Crystal record: Cu3NiV4O14 (P1)

This crystal was modelled from Cu2V2O7 (C2/c) by replacing 25% of the Cu by Ni in an ordered pattern.

Structure relaxed by r2SCAN in our DFT code. Relaxed separately: the hybrid HSE06 (our DFT code).

Computing times, on virtual CPUs of a shared AMD EPYC server
Method | k-points | One run
r2SCAN (our DFT code) | 4×4×3 | 2 min on 4 CPUs
HSE06 (our DFT code) | 3×3×2 | 3.3 min on 4 CPUs
HSEsol (our DFT code) | 3×3×2 | 3.3 min on 4 CPUs
HSE06 (VASP) | 3×3×2 | not given
PBEsol+DMFT (w2dynamics) | 6×6×4 | not given
One run is the wall time to compute the 22-atom cell from scratch, at fixed geometry with those k-points, plus any analysis of its bands, orbitals and charges, which differs between methods. Semilocal runs correct the energies, forces and stresses of HSE06 (our DFT code) and HSEsol (our DFT code) for a coarse k-mesh, and a single run's time leaves them out. DMFT's k-points and times are for primitive cells, which can have fewer atoms, and one run covers its bands and all the iterations of its loop.

The HSE06 k-mesh is coarse, which can put its gap about 0.05 eV off. Bulk Cu3NiV4O14 was computed with parallel spins. At its relaxed geometry under PBEsol, the lower of two antiparallel starts ends within 15 meV per magnetic atom, so the true order is left open. That test may not hold for r2SCAN, which finds much larger moments. A review of the runs doubts the band gap and spin moment per atom from AM05 (SIESTA), as the run may have ended in a false, metastable or unconverged electronic or spin state.

Property | r2SCAN | HSE06
Band gap (eV) | 0.93 | 3.09
Formation energy (eV/atom) | −1.925 | −1.900
Spin moment per atom (μB) | 0.23 | 0.23
Volume per atom (Å³) | 13.20 | 13.45

In r2SCAN the valence edge is mainly Ni d and O p; the conduction edge is mainly Cu d and V d. Local-orbital AM05 in the program SIESTA disagrees on the band gap, giving 0.00 eV. Dynamical mean-field theory (PBEsol+DMFT in w2dynamics; U = 9.4 eV and J = 0.98 eV on Cu d; U = 8.9 eV and J = 0.93 eV on Ni d; a static U of 8 eV on O p) describes the paramagnet at 600 K. Such results depend on U and J, and a gap is typically 0.6 eV off. The paramagnet is an insulator, whose states are 51% Ni and Cu d just below the gap and 17% just above. It has a gap of about 2.3 eV and unscreened d moments of up to 1.8 μB.

At 0 K, the machine-learned potential MACE-MPA-0 finds no imaginary vibration at the zone centre.

The crystal is triclinic (P1). Its primitive cell in fractional coordinates:
a, b, c = 5.506, 5.556, 10.116 Å; α, β, γ = 103.87°, 103.63°, 92.19°
O 0.3768 0.6374 0.7573
O 0.626 0.3699 0.2504
O 0.0362 0.2173 0.6035
O 0.966 0.7883 0.3961
O 0.805 0.9799 0.8995
O 0.213 0.0235 0.1044
O 0.1307 0.3238 0.3641
O 0.8757 0.6844 0.6359
O 0.6815 0.8726 0.1348
O 0.3299 0.1335 0.8664
O 0.9765 0.4877 0.8678
O 0.0052 0.5043 0.1253
O 0.5085 0.0125 0.6287
O 0.4898 0.9848 0.3731
V 0.9406 0.5008 0.2859
V 0.0584 0.5028 0.7142
V 0.4994 0.0546 0.2141
V 0.5081 0.9468 0.7885
Ni 0.0921 0.241 0.9786
Cu 0.8838 0.7359 0.0133
Cu 0.7363 0.8809 0.5132
Cu 0.2604 0.1173 0.4848